Orthorhombic CsRb2AuF4 from first principles

CsRb2AuF4 was derived from Cs3AgF4 (Immm) by replacing 66.7% of the Cs by Rb in an ordered pattern, then replacing Ag by Au.

Method
We optimised the atoms and lattice with plane-wave r2SCAN in our DFT code, keeping the symmetry. For comparison we relaxed it with the hybrid HSE06 (our DFT code) and PBEsol (our DFT code).

Computing times, on virtual CPUs of a shared AMD EPYC server
Method | k-points | One run
r2SCAN (our DFT code) | 6×6×6 | 97 s on 1 CPU
PBEsol (our DFT code) | 6×6×6 | 61 s on 1 CPU
r2SCAN+D3(BJ) (our DFT code) | 6×6×6 | 48 s on 1 CPU
PBE0 (our DFT code) | 4×4×4 | 69 s on 2 CPUs
HSE06 (our DFT code) | 4×4×4 | 66 s on 2 CPUs
One run is the wall time to compute the 8-atom cell from scratch, at fixed geometry with those k-points, plus any analysis of its bands, orbitals and charges, which differs between methods. Semilocal runs correct the energies, forces and stresses of PBE0 (our DFT code) and HSE06 (our DFT code) for a coarse k-mesh, and a single run's time leaves them out.

A machine-learned potential finds that this structure, once disturbed, distorts and gains at least 108 meV per atom. The HSE06 k-mesh is coarse, which can put its gap about 0.05 eV off.

Structure
Orthorhombic, Imm2 (No. 44), with a = 3.833 Å, b = 6.785 Å, c = 13.526 Å
F 4d (0, 0.243, 0.6188), 4d (0, 0.265, 0.3842)
Au 2a (0, 0, 0.4962)
Rb 2a (0, 0, 0.9997), 2b (0, 1/2, 0.2121)
Cs 2b (1/2, 0, 0.2859)

Cs has 6 F at 2.86 to 2.94 Å; Au has 4 F at 2.34 to 2.35 Å.

Properties
Property | r2SCAN | HSE06 | PBEsol
Band gap (eV) | 1.50 | 2.74 | 1.08
Formation energy (eV/atom) | −2.231 | −2.093 | −2.025
Volume per atom (Å³) | 21.99 | 22.94 | 21.62
Harmonic-mean electron mass (m_e) | 0.816 | 0.744 | 0.764
Long-wavelength refractive index | 1.60 | n/a | n/a
Highest TO phonon at Γ (cm⁻¹) | 331 | 323 | 325

In r2SCAN the gap is nearly direct; the valence edge is mainly Au d and F p. PBE0 typically makes a semiconductor's gap 0.5 eV too wide. The hybrid PBE0 in our DFT code disagrees on the band gap, giving 3.51 eV. LDA in the program GPAW disagrees on the volume per atom, giving 19.91 Å³.

Stability
At 0 K, r2SCAN finds it unstable, with imaginary vibration at the zone centre (down to 180i cm⁻¹).